Orthorhombic NbVSiGe from first principles

NbVSiGe was modelled from ZrTiSiGe (Pmm2; itself made from TiSi by substitution) by replacing Zr by Nb, then replacing Ti by V.

How was it computed?
VASP relaxed the cell in PBE, with PBE PAW potentials (Si, V_sv, Ge_d, Nb_sv), a 500 eV cutoff, Gaussian smearing of 0.1 eV. A copy was also relaxed with the machine-learned potential PET-MAD-S 1.6.

Computing times, on virtual CPUs of a shared server
Method | k-points | One run
PBE (VASP) | 11×10×8 | 2.8 min on 1 CPU
PET-MAD-S 1.6 | n/a | under 1 s on 1 CPU
One run is the wall time to compute the 4-atom cell from scratch, at fixed geometry with those k-points, plus any analysis of its bands, orbitals and charges, which differs between methods.

A machine-learned potential finds that this structure, once disturbed, distorts and gains at least 74 meV per atom. The density of states is a broadened average over interpolated bands, and can be 20% or more from the value at the Fermi level itself. The Fermi velocity is from interpolated bands, which at times puts it 10 to 20% too low.

Where are the atoms?
The crystal is orthorhombic (Pmmm). Its primitive cell in extended XYZ format, in Å:
4
Lattice="3.4535 0 0 0 3.8589 0 0 0 4.567" pbc="T T T"
Si 1.727 1.929 0.232
V 0 0 0.232
Ge 0 1.929 2.515
Nb 1.727 0 2.515

What does the calculation predict?
Property | PBE | PET-MAD-S 1.6
Formation energy (eV/atom) | −0.186 | −0.151
Volume per atom (Å³) | 15.22 | 15.14
Bulk modulus (GPa) | n/a | 151
Density of states at E_F (states/eV per atom) | 0.65 | n/a
Mean Fermi velocity (10⁵ m/s) | 4.9 | n/a

It has no band gap in PBE, and the states at the Fermi level are mainly V d and Nb d.

What is known of its stability?
At 0 K, PET-MAD-S 1.6 finds it unstable, with imaginary vibration at the zone centre (down to 90i cm⁻¹).